Relaxed structures: Ca2NiN2

A uniaxial stress strained Ca2NiN2 along [010]. Positive strain is tensile. The atoms and the rest of the lattice relaxed, so that the only stress is the imposed one.

Ca2NiN2 (C2/m), relaxed in r2SCAN:
{"group": "C2/m", "cell": {"a": 10.705, "b": 4.916, "c": 6.788, "beta": 122.71}, "sites": [["Ca", "4i", 0.046, 0, 0.2711], ["Ca", "4i", 0.1806, 0.5, 0.0925], ["N", "4i", 0.0279, 0.5, 0.3091], ["N", "4i", 0.1863, 0, 0.1065], ["Ni", "4i", 0.124, 0.5, 0.6267]]}

Ca2NiN2 (C2/m), relaxed in r2SCAN+rVV10:
{"group": "C2/m", "cell": {"a": 10.64, "b": 4.908, "c": 6.738, "beta": 122.48}, "sites": [["Ca", "4i", 0.0454, 0, 0.2719], ["Ca", "4i", 0.1804, 0.5, 0.095], ["N", "4i", 0.0283, 0.5, 0.3079], ["N", "4i", 0.1861, 0, 0.1059], ["Ni", "4i", 0.1243, 0.5, 0.627]]}

Ca2NiN2 (C2/m), relaxed in HISS:
{"group": "C2/m", "cell": {"a": 10.869, "b": 4.841, "c": 7.0, "beta": 124.21}, "sites": [["Ca", "4i", 0.0511, 0, 0.2687], ["Ca", "4i", 0.1825, 0.5, 0.0808], ["N", "4i", 0.0278, 0.5, 0.3199], ["N", "4i", 0.1851, 0, 0.1052], ["Ni", "4i", 0.1219, 0.5, 0.6265]]}

Ca2NiN2 (C2/m), -1% uniaxial strain along [010], relaxed in r2SCAN:
{"group": "C2/m", "cell": {"a": 10.754, "b": 4.866, "c": 6.843, "beta": 123.11}, "sites": [["Ca", "4i", 0.0477, 0, 0.272], ["Ca", "4i", 0.1813, 0.5, 0.0905], ["N", "4i", 0.0275, 0.5, 0.3107], ["N", "4i", 0.1859, 0, 0.1063], ["Ni", "4i", 0.124, 0.5, 0.6271]]}

Ca2NiN2 (C2/m), -1% uniaxial strain along [010], relaxed in PBEsol:
{"group": "C2/m", "cell": {"a": 10.633, "b": 4.846, "c": 6.762, "beta": 122.88}, "sites": [["Ca", "4i", 0.0465, 0, 0.2718], ["Ca", "4i", 0.1808, 0.5, 0.0925], ["N", "4i", 0.0277, 0.5, 0.3084], ["N", "4i", 0.1852, 0, 0.1037], ["Ni", "4i", 0.125, 0.5, 0.6273]]}

Ca2NiN2 (C2/m), -1% uniaxial strain along [010], relaxed in r2SCAN+rVV10:
{"group": "C2/m", "cell": {"a": 10.673, "b": 4.859, "c": 6.776, "beta": 122.72}, "sites": [["Ca", "4i", 0.0463, 0, 0.2723], ["Ca", "4i", 0.1808, 0.5, 0.0936], ["N", "4i", 0.0281, 0.5, 0.3091], ["N", "4i", 0.186, 0, 0.106], ["Ni", "4i", 0.1242, 0.5, 0.6272]]}

Ca2NiN2 (C2/m), -1% uniaxial strain along [010], relaxed in HSE06:
{"group": "C2/m", "cell": {"a": 10.912, "b": 4.832, "c": 7.021, "beta": 124.37}, "sites": [["Ca", "4i", 0.0516, 0, 0.2705], ["Ca", "4i", 0.1831, 0.5, 0.0815], ["N", "4i", 0.0267, 0.5, 0.3182], ["N", "4i", 0.1845, 0, 0.1052], ["Ni", "4i", 0.1229, 0.5, 0.6272]]}

Ca2NiN2 (C2/m), -1% uniaxial strain along [010], relaxed in HISS:
{"group": "C2/m", "cell": {"a": 10.956, "b": 4.798, "c": 7.086, "beta": 124.88}, "sites": [["Ca", "4i", 0.0531, 0, 0.2693], ["Ca", "4i", 0.1837, 0.5, 0.0779], ["N", "4i", 0.0267, 0.5, 0.3218], ["N", "4i", 0.1844, 0, 0.105], ["Ni", "4i", 0.1219, 0.5, 0.6269]]}

Ca2NiN2 (C2/m), -0.5% uniaxial strain along [010], relaxed in r2SCAN:
{"group": "C2/m", "cell": {"a": 10.728, "b": 4.891, "c": 6.816, "beta": 122.9}, "sites": [["Ca", "4i", 0.0468, 0, 0.2716], ["Ca", "4i", 0.1809, 0.5, 0.0914], ["N", "4i", 0.0278, 0.5, 0.31], ["N", "4i", 0.1861, 0, 0.1063], ["Ni", "4i", 0.124, 0.5, 0.627]]}

Ca2NiN2 (C2/m), -0.5% uniaxial strain along [010], relaxed in PBEsol:
{"group": "C2/m", "cell": {"a": 10.612, "b": 4.87, "c": 6.737, "beta": 122.7}, "sites": [["Ca", "4i", 0.0458, 0, 0.2715], ["Ca", "4i", 0.1805, 0.5, 0.0933], ["N", "4i", 0.0278, 0.5, 0.3076], ["N", "4i", 0.1854, 0, 0.1038], ["Ni", "4i", 0.125, 0.5, 0.6271]]}

Ca2NiN2 (C2/m), -0.5% uniaxial strain along [010], relaxed in r2SCAN+rVV10:
{"group": "C2/m", "cell": {"a": 10.657, "b": 4.884, "c": 6.756, "beta": 122.59}, "sites": [["Ca", "4i", 0.0458, 0, 0.2721], ["Ca", "4i", 0.1806, 0.5, 0.0944], ["N", "4i", 0.0282, 0.5, 0.3084], ["N", "4i", 0.1861, 0, 0.106], ["Ni", "4i", 0.1243, 0.5, 0.6271]]}

Ca2NiN2 (C2/m), -0.5% uniaxial strain along [010], relaxed in HSE06:
{"group": "C2/m", "cell": {"a": 10.862, "b": 4.857, "c": 6.971, "beta": 123.97}, "sites": [["Ca", "4i", 0.0504, 0, 0.2701], ["Ca", "4i", 0.1824, 0.5, 0.0832], ["N", "4i", 0.0273, 0.5, 0.317], ["N", "4i", 0.185, 0, 0.1054], ["Ni", "4i", 0.1229, 0.5, 0.627]]}

Ca2NiN2 (C2/m), -0.5% uniaxial strain along [010], relaxed in HISS:
{"group": "C2/m", "cell": {"a": 10.896, "b": 4.822, "c": 7.028, "beta": 124.39}, "sites": [["Ca", "4i", 0.0517, 0, 0.2689], ["Ca", "4i", 0.1828, 0.5, 0.0797], ["N", "4i", 0.0275, 0.5, 0.3206], ["N", "4i", 0.185, 0, 0.1053], ["Ni", "4i", 0.1219, 0.5, 0.6266]]}

Ca2NiN2 (C2/m), +0.5% uniaxial strain along [010], relaxed in r2SCAN:
{"group": "C2/m", "cell": {"a": 10.689, "b": 4.94, "c": 6.777, "beta": 122.64}, "sites": [["Ca", "4i", 0.0459, 0, 0.271], ["Ca", "4i", 0.1804, 0.5, 0.0927], ["N", "4i", 0.0282, 0.5, 0.3089], ["N", "4i", 0.1863, 0, 0.1061], ["Ni", "4i", 0.1241, 0.5, 0.6269]]}

Ca2NiN2 (C2/m), +0.5% uniaxial strain along [010], relaxed in PBEsol:
{"group": "C2/m", "cell": {"a": 10.583, "b": 4.919, "c": 6.715, "beta": 122.58}, "sites": [["Ca", "4i", 0.0456, 0, 0.2713], ["Ca", "4i", 0.1802, 0.5, 0.0941], ["N", "4i", 0.0284, 0.5, 0.3073], ["N", "4i", 0.1853, 0, 0.1031], ["Ni", "4i", 0.1251, 0.5, 0.6273]]}

Ca2NiN2 (C2/m), +0.5% uniaxial strain along [010], relaxed in r2SCAN+rVV10:
{"group": "C2/m", "cell": {"a": 10.627, "b": 4.933, "c": 6.724, "beta": 122.4}, "sites": [["Ca", "4i", 0.045, 0, 0.2717], ["Ca", "4i", 0.1802, 0.5, 0.0954], ["N", "4i", 0.0284, 0.5, 0.3075], ["N", "4i", 0.1861, 0, 0.1057], ["Ni", "4i", 0.1244, 0.5, 0.6269]]}

Ca2NiN2 (C2/m), +0.5% uniaxial strain along [010], relaxed in HSE06:
{"group": "C2/m", "cell": {"a": 10.793, "b": 4.905, "c": 6.892, "beta": 123.39}, "sites": [["Ca", "4i", 0.0483, 0, 0.2693], ["Ca", "4i", 0.1815, 0.5, 0.0861], ["N", "4i", 0.0279, 0.5, 0.3148], ["N", "4i", 0.1856, 0, 0.1058], ["Ni", "4i", 0.1229, 0.5, 0.6265]]}

Ca2NiN2 (C2/m), +0.5% uniaxial strain along [010], relaxed in HISS:
{"group": "C2/m", "cell": {"a": 10.812, "b": 4.871, "c": 6.931, "beta": 123.68}, "sites": [["Ca", "4i", 0.0492, 0, 0.2682], ["Ca", "4i", 0.1817, 0.5, 0.0833], ["N", "4i", 0.0281, 0.5, 0.3179], ["N", "4i", 0.1857, 0, 0.106], ["Ni", "4i", 0.1218, 0.5, 0.626]]}

Ca2NiN2 (C2/m), +1% uniaxial strain along [010], relaxed in r2SCAN:
{"group": "C2/m", "cell": {"a": 10.672, "b": 4.965, "c": 6.757, "beta": 122.5}, "sites": [["Ca", "4i", 0.0453, 0, 0.2707], ["Ca", "4i", 0.1801, 0.5, 0.0934], ["N", "4i", 0.0283, 0.5, 0.3083], ["N", "4i", 0.1864, 0, 0.1062], ["Ni", "4i", 0.1241, 0.5, 0.6267]]}

Ca2NiN2 (C2/m), +1% uniaxial strain along [010], relaxed in PBEsol:
{"group": "C2/m", "cell": {"a": 10.566, "b": 4.943, "c": 6.687, "beta": 122.38}, "sites": [["Ca", "4i", 0.0446, 0, 0.2709], ["Ca", "4i", 0.1799, 0.5, 0.095], ["N", "4i", 0.0281, 0.5, 0.3061], ["N", "4i", 0.1856, 0, 0.1037], ["Ni", "4i", 0.1251, 0.5, 0.6268]]}

Ca2NiN2 (C2/m), +1% uniaxial strain along [010], relaxed in r2SCAN+rVV10:
{"group": "C2/m", "cell": {"a": 10.613, "b": 4.957, "c": 6.707, "beta": 122.3}, "sites": [["Ca", "4i", 0.0446, 0, 0.2713], ["Ca", "4i", 0.18, 0.5, 0.0959], ["N", "4i", 0.0284, 0.5, 0.3069], ["N", "4i", 0.1862, 0, 0.1057], ["Ni", "4i", 0.1244, 0.5, 0.6268]]}

Ca2NiN2 (C2/m), +1% uniaxial strain along [010], relaxed in HSE06:
{"group": "C2/m", "cell": {"a": 10.767, "b": 4.93, "c": 6.871, "beta": 123.24}, "sites": [["Ca", "4i", 0.0479, 0, 0.2691], ["Ca", "4i", 0.1811, 0.5, 0.0868], ["N", "4i", 0.0283, 0.5, 0.3144], ["N", "4i", 0.1856, 0, 0.1056], ["Ni", "4i", 0.1229, 0.5, 0.6265]]}

Ca2NiN2 (C2/m), +1% uniaxial strain along [010], relaxed in HISS:
{"group": "C2/m", "cell": {"a": 10.785, "b": 4.895, "c": 6.912, "beta": 123.55}, "sites": [["Ca", "4i", 0.049, 0, 0.2681], ["Ca", "4i", 0.1814, 0.5, 0.0839], ["N", "4i", 0.0287, 0.5, 0.3177], ["N", "4i", 0.1858, 0, 0.1055], ["Ni", "4i", 0.1219, 0.5, 0.6262]]}

Ca2NiN2 (C2/m), +1% uniaxial strain along [010], other dimensions held, relaxed in r2SCAN:
{"group": "C2/m", "cell": {"a": 10.708, "b": 4.965, "c": 6.793, "beta": 122.75}, "sites": [["Ca", "4i", 0.046, 0, 0.2706], ["Ca", "4i", 0.1803, 0.5, 0.092], ["N", "4i", 0.0281, 0.5, 0.3093], ["N", "4i", 0.1862, 0, 0.1059], ["Ni", "4i", 0.1241, 0.5, 0.6269]]}

Ca2NiN2 (C2/m), +1% uniaxial strain along [010], other dimensions held, relaxed in PBEsol:
{"group": "C2/m", "cell": {"a": 10.597, "b": 4.943, "c": 6.72, "beta": 122.61}, "sites": [["Ca", "4i", 0.0453, 0, 0.2709], ["Ca", "4i", 0.18, 0.5, 0.0936], ["N", "4i", 0.0281, 0.5, 0.3071], ["N", "4i", 0.1854, 0, 0.1034], ["Ni", "4i", 0.1251, 0.5, 0.627]]}

Ca2NiN2 (C2/m), +1% uniaxial strain along [010], other dimensions held, relaxed in r2SCAN+rVV10:
{"group": "C2/m", "cell": {"a": 10.641, "b": 4.957, "c": 6.738, "beta": 122.49}, "sites": [["Ca", "4i", 0.0452, 0, 0.2714], ["Ca", "4i", 0.1801, 0.5, 0.0947], ["N", "4i", 0.0285, 0.5, 0.3079], ["N", "4i", 0.1861, 0, 0.1055], ["Ni", "4i", 0.1244, 0.5, 0.6271]]}

Ca2NiN2 (C2/m), +1% uniaxial strain along [010], other dimensions held, relaxed in HSE06:
{"group": "C2/m", "cell": {"a": 10.825, "b": 4.93, "c": 6.931, "beta": 123.67}, "sites": [["Ca", "4i", 0.0492, 0, 0.2692], ["Ca", "4i", 0.1816, 0.5, 0.0842], ["N", "4i", 0.0279, 0.5, 0.316], ["N", "4i", 0.1853, 0, 0.105], ["Ni", "4i", 0.1229, 0.5, 0.6268]]}

Ca2NiN2 (C2/m), +1% uniaxial strain along [010], other dimensions held, relaxed in HISS:
{"group": "C2/m", "cell": {"a": 10.847, "b": 4.895, "c": 6.978, "beta": 124.02}, "sites": [["Ca", "4i", 0.0504, 0, 0.2681], ["Ca", "4i", 0.1819, 0.5, 0.0811], ["N", "4i", 0.0282, 0.5, 0.3193], ["N", "4i", 0.1853, 0, 0.1049], ["Ni", "4i", 0.1219, 0.5, 0.6264]]}
